Computed properties of Nb2WHfO8 (C2/m)

This crystal was derived from Nb2WVO8 (C2/m; itself made from NbO2 by substitution) by replacing V by Hf.

How was it computed?
PBE: plane-wave DFT, gave the structure
PET-OMat-S: machine-learned potential, relaxed for itself
r2SCAN: meta-GGA DFT, relaxed for itself

Computing times, on virtual CPUs of a shared Intel Xeon (Granite Rapids) server
Method | k-points | One run
PBE | 7×7×7 | 2.9 min on 1 CPU
r2SCAN | 7×7×7 | 66 s on 4 CPUs
HSE06 | 4×4×4 | 7 min on 2 CPUs
PET-OMat-S | n/a | under 1 s on 1 CPU
One run is the wall time to compute the 12-atom cell from scratch, at fixed geometry with those k-points, plus any analysis of its bands, orbitals and charges, which differs between methods.

A machine-learned potential finds that this structure, once disturbed, distorts and gains at least 13 meV per atom. The density of states is a broadened average over interpolated bands, and can be 20% or more from the value at the Fermi level itself.

Where are the atoms?
data_Nb2WHfO8
_symmetry_space_group_name_H-M 'C2/m'
_symmetry_Int_Tables_number 12
_cell_length_a 9.881
_cell_length_b 5.96
_cell_length_c 4.922
_cell_angle_alpha 90
_cell_angle_beta 90.39
_cell_angle_gamma 90
loop_
_atom_site_label
_atom_site_fract_x
_atom_site_fract_y
_atom_site_fract_z
O1 0.3977 0.2638 0.2904
O2 0.1453 0 0.2191
O3 0.6472 0 0.2013
Hf1 0 0.5 0.5
Nb1 0.25 0.25 0
W1 0 0 0.5

What does the calculation predict?
Property | Method and value
Formation energy (eV/atom) | PBE gives −2.496, r2SCAN gives −2.726
Volume per atom (Å³) | PBE gives 12.08, PET-OMat-S gives 12.57, r2SCAN gives 11.84
Bulk modulus (GPa) | PET-OMat-S gives 210
Density of states within 0.4 eV of E_F (states/eV per atom) | PBE gives 0.53, r2SCAN gives 0.50

It has no band gap in PBE, and the states at the Fermi level are mainly Nb d and W d.

What is known of its stability?
At 0 K, PET-OMat-S finds it unstable, with imaginary vibration at the zone centre (down to 65i cm⁻¹).